Computed properties of Mg4NbSO4 (I4/m)

This crystal was derived from Mg4VO5 (I4/m) by replacing V by Nb, then replacing 20% of the O by S in an ordered pattern.

The DFT code relaxed the cell in r2SCAN, with the DFT code's soft PAW datasets, plane waves to 500 eV, Gaussian smearing of 0.1 eV. A copy was also relaxed with the hybrid HSE06 and PBEsol.

Computing times, on virtual CPUs of a shared AMD EPYC server
Method | k-points | One run
r2SCAN | 8×8×8 | 43 s on 1 CPU
PBEsol | 8×8×8 | 32 s on 1 CPU
HSE06 | 8×8×8 | 45 s on 8 CPUs
PBEsol+DMFT (w2dynamics) | 8×8×8 | not given
One run is the wall time to compute the 10-atom cell from scratch, at fixed geometry with those k-points, plus any analysis of its bands, orbitals and charges, which differs between methods. DMFT's k-points and times are for primitive cells, which can have fewer atoms, and one run covers its bands and all the iterations of its loop.

The formation energy's elemental references include the S8 molecule. HSE06 tends to make a metal's bands too wide and its moments too large, so a GGA is often nearer to measurement. The density of states is a broadened average over interpolated bands, and can be 20% or more from the value at the Fermi level itself.

data_Mg4NbSO4
_symmetry_space_group_name_H-M 'I4/m'
_symmetry_Int_Tables_number 87
_cell_length_a 7.038
_cell_length_b 7.038
_cell_length_c 4.578
_cell_angle_alpha 90
_cell_angle_beta 90
_cell_angle_gamma 90
loop_
_atom_site_label
_atom_site_fract_x
_atom_site_fract_y
_atom_site_fract_z
S1 0 0 0.5
O1 0.3135 0.1045 0
Mg1 0.177 0.3854 0
Nb1 0 0 0

At 0 K, PBEsol finds no imaginary vibration at the zone centre, though the machine-learned potential MACE-MPA-0 finds it unstable, with imaginary vibration at the zone centre (down to 152i cm⁻¹). Its r2SCAN energy of mixing from Mg4NbO5 and Mg4NbS5 in the I4/m structure is +122 meV/atom.

Formation energy (eV/atom): r2SCAN gives −2.114, HSE06 gives −1.947, PBEsol gives −1.977
Volume per atom (Å³): r2SCAN gives 11.34, HSE06 gives 11.27, PBEsol gives 11.31
Bulk modulus (GPa): PBEsol gives 137
Density of states within 0.4 eV of E_F (states/eV per atom): r2SCAN gives 0.36, HSE06 gives 0.29, PBEsol gives 0.37
Shear modulus (GPa): PBEsol gives 73
Debye temperature from elasticity (K): PBEsol gives 616

It has no band gap in r2SCAN, and the states at the Fermi level are mainly Nb d. It has none in HSE06 either. Dynamical mean-field theory (PBEsol+DMFT in w2dynamics; U = 3.1 eV and J = 0.48 eV on Nb d; a static U of 8 eV on O p and 3 eV on S p) describes the paramagnet at 600 K. Such results depend on U and J, and some true Mott insulators stay metals. The paramagnet is a bad metal, in which d electrons of Nb scatter too strongly to form quasiparticles, so it has no mass enhancement. It has unscreened d moments of up to 1.7 μB.